Relaxed structures: InAl2NAs2

In InAl2NAs2, a fraction x of the In atoms was replaced by Ga. Every composition used one cell of 12 atoms with 2 of these sites, and the atoms and the lattice relaxed.

InGaAl4N2As4 (Cm), relaxed in r2SCAN:
{"group": "Cm", "cell": {"a": 19.658, "b": 3.805, "c": 6.602, "beta": 109.48}, "sites": [["Al", "2a", 0.3138, 0, 0.6399], ["Al", "2a", 0.3164, 0.5, 0.1576], ["Al", "2a", 0.4961, 0.5, 0.0016], ["Al", "2a", 0.4999, 0, 0.4951], ["As", "2a", 0.0441, 0, 0.714], ["As", "2a", 0.0507, 0.5, 0.2145], ["As", "2a", 0.3634, 0.5, 0.865], ["As", "2a", 0.3699, 0, 0.3691], ["Ga", "2a", 0.1835, 0.5, 0.3408], ["In", "2a", 0.1835, 0, 0.8559], ["N", "2a", 0.213, 0, 0.5243], ["N", "2a", 0.2157, 0.5, 0.0721]]}

InGaAl4N2As4 (Cm), relaxed in PBEsol (doubtful: it relaxed to a cell whose proportions differ from the given one's by over 8%):
{"group": "Cm", "cell": {"a": 19.702, "b": 3.788, "c": 6.589, "beta": 109.38}, "sites": [["Al", "2a", 0.0002, 0.5, 0.4945], ["Al", "2a", 0.313, 0, 0.6386], ["Al", "2a", 0.3156, 0.5, 0.1569], ["Al", "2a", 0.4958, 0.5, 0.0018], ["As", "2a", 0.0447, 0, 0.7155], ["As", "2a", 0.0515, 0.5, 0.2147], ["As", "2a", 0.3634, 0.5, 0.8652], ["As", "2a", 0.3704, 0, 0.3699], ["Ga", "2a", 0.1841, 0.5, 0.3425], ["In", "2a", 0.1838, 0, 0.8559], ["N", "2a", 0.2123, 0, 0.5231], ["N", "2a", 0.2151, 0.5, 0.0713]]}

GaAl2NAs2 (Cm), relaxed in r2SCAN:
{"group": "Cm", "cell": {"a": 6.529, "b": 3.75, "c": 9.195, "beta": 90.04}, "sites": [["Al", "2a", 0.3329, 0, 0.3731], ["Al", "2a", 0.4991, 0.5, 0.0015], ["As", "2a", 0.0005, 0, 0.2653], ["As", "2a", 0.1665, 0.5, 0.8985], ["Ga", "2a", 0.1684, 0.5, 0.6352], ["N", "2a", 0.3325, 0, 0.5764]]}
